Crystal record: BeSnCTe (I212121)

The starting structure is that of BeSnP2 (I-42d), with P replaced by equal parts of C and Te in one ordered arrangement.

How was it computed?
r2SCAN: meta-GGA DFT (VASP), gave the structure
PBEsol: plane-wave DFT (VASP), relaxed for itself
MACE-MPA-0: machine-learned potential, relaxed for itself

Computing times, on virtual CPUs of a shared server
Method | k-points | One run
r2SCAN (VASP) | 10×10×10 | not given
r2SCAN (GPAW) | 10×10×10 | 11 min on 8 CPUs
PBEsol (VASP) | 10×10×10 | not given
TPSS (VASP) | 10×10×10 | not given
MACE-MPA-0 | n/a | under 1 s on 1 CPU
One run is the wall time to compute the 8-atom cell from scratch, at fixed geometry with those k-points, plus any analysis of its bands, orbitals and charges, which differs between methods.

The density of states is a broadened average over interpolated bands, and can be 20% or more from the value at the Fermi level itself. The orbitals' densities at the program's own Fermi level add up to more than the r2SCAN density of states. Two such values in three are over 10% too low, and some by half. The formation energy's elemental references include diamond-cubic C. The k-mesh alone can make changes of about 3% in the density of states, so its trend here is hardly resolved.

What does the calculation predict?
Method | Formation energy (eV/atom) | Volume per atom (Å³) | Bulk modulus (GPa) | Density of states at E_F (states/eV per atom)
r2SCAN | 0.433 | 19.43 | n/a | 0.10
PBEsol | 0.483 | 19.03 | n/a | 0.19
MACE-MPA-0 | 0.360 | 19.20 | 62 | n/a

It has no band gap in r2SCAN, and the states at the Fermi level are mainly Te p.

What is known of its stability?
At 0 K, MACE-MPA-0 finds a vibration that is very soft or unstable. In r2SCAN it is unstable against its elements.

Where are the atoms?
Orthorhombic, I212121 (No. 24), with a = 5.162 Å, b = 5.219 Å, c = 11.540 Å
Be 4c (0, 1/4, 0.8181)
C 4a (0.708, 0, 1/4)
Sn 4c (0, 1/4, 0.3392)
Te 4b (1/4, 0.053, 0)